Computed properties of In4AuSb5 (Cm)

This crystal was built from In4GaSb5 (Cm; itself made from InSb by substitution) by replacing Ga by Au.

How was it computed?
We optimised the atoms and lattice with plane-wave PBE in VASP, keeping the symmetry. For comparison we relaxed it with the machine-learned potential PET-OMat-S.

Computing times, on virtual CPUs of a shared server
Method | k-points | One run
PBE (VASP) | 7×7×7 | 3.5 min on 8 CPUs
PET-OMat-S | n/a | under 1 s on 1 CPU
One run is the wall time to compute the 10-atom cell from scratch, at fixed geometry with those k-points, plus any analysis of its bands, orbitals and charges, which differs between methods.

The density of states is a broadened average over interpolated bands, and can be 20% or more from the value at the Fermi level itself.

Where are the atoms?
data_In4AuSb5
_symmetry_space_group_name_H-M 'Cm'
_symmetry_Int_Tables_number 8
_cell_length_a 15.474
_cell_length_b 4.682
_cell_length_c 11.356
_cell_angle_alpha 90
_cell_angle_beta 121.37
_cell_angle_gamma 90
loop_
_atom_site_label
_atom_site_fract_x
_atom_site_fract_y
_atom_site_fract_z
Au1 0.7985 0 0.1965
In1 0.0084 0 0.0052
In2 0.5953 0 0.3973
In3 0.2036 0 0.8104
In4 0.394 0 0.5902
Sb1 0.7925 0 0.4302
Sb2 0.403 0 0.8495
Sb3 0.9885 0 0.243
Sb4 0.5995 0 0.6537
Sb5 0.2166 0 0.074

What does the calculation predict?
Formation energy (eV/atom): PBE gives −0.050, PET-OMat-S gives −0.042
Volume per atom (Å³): PBE gives 35.13, PET-OMat-S gives 35.11
Bulk modulus (GPa): PET-OMat-S gives 39
Density of states at E_F (states/eV per atom): PBE gives 0.38

It has no band gap in PBE.

What is known of its stability?
At 0 K, PET-OMat-S finds no imaginary vibration in a supercell of 40 atoms.